Relaxed structures: In3Ga5P7As

One point defect at a time was put into In3Ga5P7As: In-on-P antisite (site 1 of 7); In vacancy (site 1 of 3). The perfect cell has 32 atoms. Its lattice was held, and the atoms relaxed.

In3Ga5P7As (Pmm2), relaxed in r2SCAN:
{"group": "Pmm2", "cell": {"a": 3.98, "b": 3.986, "c": 22.716}, "sites": [["As", "1b", 0, 0.5, 0.3009], ["Ga", "1a", 0, 0, 0.239], ["Ga", "1a", 0, 0, 0.7531], ["Ga", "1d", 0.5, 0.5, 0.1221], ["Ga", "1d", 0.5, 0.5, 0.6365], ["Ga", "1d", 0.5, 0.5, 0.8696], ["In", "1a", 0, 0, 0.5101], ["In", "1a", 0, 0, 0.9959], ["In", "1d", 0.5, 0.5, 0.3739], ["P", "1b", 0, 0.5, 0.0644], ["P", "1b", 0, 0.5, 0.5788], ["P", "1b", 0, 0.5, 0.8113], ["P", "1c", 0.5, 0, 0.1805], ["P", "1c", 0.5, 0, 0.4419], ["P", "1c", 0.5, 0, 0.6948], ["P", "1c", 0.5, 0, 0.9273]]}

In3Ga5P7As (Pmm2), relaxed in PBEsol:
{"group": "Pmm2", "cell": {"a": 3.969, "b": 3.975, "c": 22.616}, "sites": [["As", "1d", 0.5, 0.5, 0.3011], ["Ga", "1b", 0, 0.5, 0.122], ["Ga", "1b", 0, 0.5, 0.6364], ["Ga", "1b", 0, 0.5, 0.8697], ["Ga", "1c", 0.5, 0, 0.2389], ["Ga", "1c", 0.5, 0, 0.7531], ["In", "1b", 0, 0.5, 0.3742], ["In", "1c", 0.5, 0, 0.5102], ["In", "1c", 0.5, 0, 0.9958], ["P", "1a", 0, 0, 0.1804], ["P", "1a", 0, 0, 0.4421], ["P", "1a", 0, 0, 0.6947], ["P", "1a", 0, 0, 0.9273], ["P", "1d", 0.5, 0.5, 0.0642], ["P", "1d", 0.5, 0.5, 0.5787], ["P", "1d", 0.5, 0.5, 0.8113]]}

A neutral In-on-P antisite (site 1 of 7) in In3Ga5P7As (Pmm2), 32-atom cell, spin-polarized, relaxed in r2SCAN:
32
Lattice="-3.9861 3.9803 0 3.9861 3.9803 0 0 -3.9803 -22.7157" pbc="T T T"
P 0 -1.99 -21.186
P 0 1.99 -21.186
Ga 1.993 1.854 -19.903
Ga -1.993 2.127 -19.903
In -1.993 0 -18.427
P 1.993 0 -18.422
Ga 0.129 0 -16.953
Ga -0.129 3.98 -16.953
P 0 -1.99 -15.651
P 0 1.99 -15.651
Ga -1.993 1.946 -14.331
Ga 1.993 2.034 -14.331
P 1.993 0 -13.09
P -1.993 0 -13
In 0.027 0 -11.51
In -0.027 3.98 -11.51
P 0 1.99 -9.987
P 0 5.97 -9.987
In -1.993 1.975 -8.468
In 1.993 2.005 -8.468
As -1.993 3.98 -6.853
As 1.993 3.98 -6.82
Ga 0.013 0 -5.457
Ga -0.013 3.98 -5.457
P 0 1.99 -4.155
P 0 5.97 -4.155
Ga -1.993 1.968 -2.856
Ga 1.993 2.012 -2.856
P -1.993 3.98 -1.616
P 1.993 3.98 -1.52
In -3.935 3.98 -0.035
In -0.051 3.98 -0.035

A neutral In-on-P antisite (site 1 of 7) in In3Ga5P7As (Pmm2), 32-atom cell, spin-polarized, relaxed in PBEsol:
32
Lattice="-3.9753 3.9694 0 3.9753 3.9694 0 0 -3.9694 -22.6161" pbc="T T T"
P 0 -1.985 -21.091
P 0 1.985 -21.091
Ga 1.988 1.848 -19.814
Ga -1.988 2.122 -19.814
In -1.988 0 -18.346
P 1.988 0 -18.341
Ga 0.131 0 -16.879
Ga -0.131 3.969 -16.879
P 0 -1.985 -15.585
P 0 1.985 -15.585
Ga -1.988 1.937 -14.269
Ga 1.988 2.033 -14.269
P 1.988 0 -13.04
P -1.988 0 -12.937
In 0.031 0 -11.462
In -0.031 3.969 -11.462
P 0 1.985 -9.948
P 0 5.954 -9.948
In -1.988 1.966 -8.437
In 1.988 2.004 -8.437
As -1.988 3.969 -6.832
As 1.988 3.969 -6.789
Ga 0.017 0 -5.431
Ga -0.017 3.969 -5.431
P 0 1.985 -4.133
P 0 5.954 -4.133
Ga -1.988 1.958 -2.84
Ga 1.988 2.011 -2.84
P -1.988 3.969 -1.611
P 1.988 3.969 -1.502
In -3.92 3.969 -0.032
In -0.055 3.969 -0.032

A neutral In vacancy (site 1 of 3) in In3Ga5P7As (Pmm2), 32-atom cell, spin-polarized, relaxed in PBEsol (doubtful):
31
Lattice="-3.9753 3.9694 0 3.9753 3.9694 0 0 -3.9694 -22.6161" pbc="T T T"
In 0 0 -22.52
P 0 -2.195 -21.182
P 0 2.195 -21.182
Ga -1.988 1.985 -19.877
Ga 1.988 1.985 -19.877
P -1.965 0 -18.493
P 1.965 0 -18.493
Ga 0 3.969 -17.177
Ga 0 0 -17.145
P 0 -1.991 -15.802
P 0 1.991 -15.802
Ga -1.988 1.985 -14.462
Ga 1.988 1.985 -14.462
P -1.985 0 -13.12
P 1.985 0 -13.12
In 0 3.969 -11.553
In 0 0 -11.545
P 0 1.988 -9.971
P 0 5.951 -9.971
In -1.988 1.985 -8.41
In 1.988 1.985 -8.41
As -1.998 3.969 -6.712
As 1.998 3.969 -6.712
Ga 0 3.969 -5.286
Ga 0 0 -5.243
P 0 2.011 -3.929
P 0 5.928 -3.929
Ga -1.988 1.985 -2.542
Ga 1.988 1.985 -2.542
P -2.204 3.969 -1.241
P 2.204 3.969 -1.241
